Relaxed structures: PtSn2

One point defect at a time was put into PtSn2: Sn vacancy; Pt vacancy; Sn-on-Pt antisite. The perfect cell has 24 atoms. Its lattice was held, and the atoms relaxed.

A neutral Sn vacancy in PtSn2 (Fm-3m), 24-atom cell, relaxed in PBE (VASP):
{"group": "F-43m", "cell": {"a": 13.11}, "sites": [["Pt", "16e", 0.1227, 0.1227, 0.6227], ["Pt", "16e", 0.1291, 0.1291, 0.1291], ["Sn", "4b", 0, 0, 0.5], ["Sn", "4c", 0.25, 0.25, 0.25], ["Sn", "4d", 0.25, 0.25, 0.75], ["Sn", "24f", 0, 0, 0.2382], ["Sn", "24g", 0.0012, 0.25, 0.75]]}

A neutral Pt vacancy in PtSn2 (Fm-3m), 24-atom cell, relaxed in PBE (VASP):
{"group": "Fm-3m", "cell": {"a": 13.11}, "sites": [["Pt", "4b", 0, 0, 0.5], ["Pt", "24d", 0, 0.25, 0.25], ["Sn", "32f", 0.1214, 0.1214, 0.1214], ["Sn", "32f", 0.1261, 0.1261, 0.3739]]}

A neutral Sn-on-Pt antisite in PtSn2 (Fm-3m), 24-atom cell, relaxed in PBE (VASP):
{"group": "Fm-3m", "cell": {"a": 13.11}, "sites": [["Pt", "4b", 0, 0, 0.5], ["Pt", "24d", 0, 0.25, 0.25], ["Sn", "4a", 0, 0, 0], ["Sn", "32f", 0.1238, 0.1238, 0.3762], ["Sn", "32f", 0.1318, 0.1318, 0.1318]]}
